Crystal record: CrMoNi8 (P4/m)

CrMoNi8 was derived from MoNi4 (I4/m) by replacing 50% of the Mo by Cr in an ordered pattern.

How was it computed?
The geometry is from r2SCAN (our DFT code, 500 eV cutoff) under symmetry constraints. Values from the hybrid HSE06 (our DFT code), PBEsol (our DFT code) and the machine-learned potential SevenNet-l3i5 follow a separate relaxation.

Computing times, on virtual CPUs of a shared AMD EPYC server
Method | k-points | One run
r2SCAN (our DFT code) | 8×5×5 | 49 s on 1 CPU
r2SCAN (VASP) | 8×5×5 | not given
PBEsol (our DFT code) | 8×5×5 | 24 s on 1 CPU
LAK (VASP) | 8×5×5 | not given
TM (VASP) | 8×5×5 | not given
HSE06 (our DFT code) | 8×5×5 | 76 s on 4 CPUs
SevenNet-l3i5 | n/a | under 1 s on 1 CPU
One run is the wall time to compute the 10-atom cell from scratch, at fixed geometry with those k-points, plus any analysis of its bands, orbitals and charges, which differs between methods.

The properties listed below are for a state with no moment on Cr or Ni. HSE06 tends to make a metal's bands too wide and its moments too large, so a GGA is often nearer to measurement. The density of states is a broadened average over interpolated bands, and can be 20% or more from the value at the Fermi level itself.

Where are the atoms?
{"space_group": "P4/m (No. 83)", "abc_angstrom": [5.596, 5.596, 3.485], "angles": [90, 90, 90], "sites": [["Ni", "4j", 0.3958, 0.1963, 0], ["Ni", "4k", 0.0966, 0.2949, 0.5], ["Cr", "1a", 0, 0, 0], ["Mo", "1d", 0.5, 0.5, 0.5]]}

What does the calculation predict?
Property | r2SCAN | HSE06 | PBEsol | SevenNet-l3i5
Formation energy (eV/atom) | 0.034 | 0.277 | −0.063 | −0.108
Volume per atom (Å³) | 10.91 | 10.85 | 10.83 | 11.27
Bulk modulus (GPa) | n/a | 242 | 252 | 221
Density of states within 0.4 eV of E_F (states/eV per atom) | 1.17 | 0.63 | 1.22 | n/a
Shear modulus (GPa) | n/a | 91 | 109 | 73
Debye temperature from elasticity (K) | n/a | 468 | 512 | 422

It has no band gap in r2SCAN, and the states at the Fermi level are mainly Ni d. It has none in HSE06 either.

What is known of its stability?
At 0 K, r2SCAN finds no imaginary vibration at the zone centre. In r2SCAN it is unstable against its elements.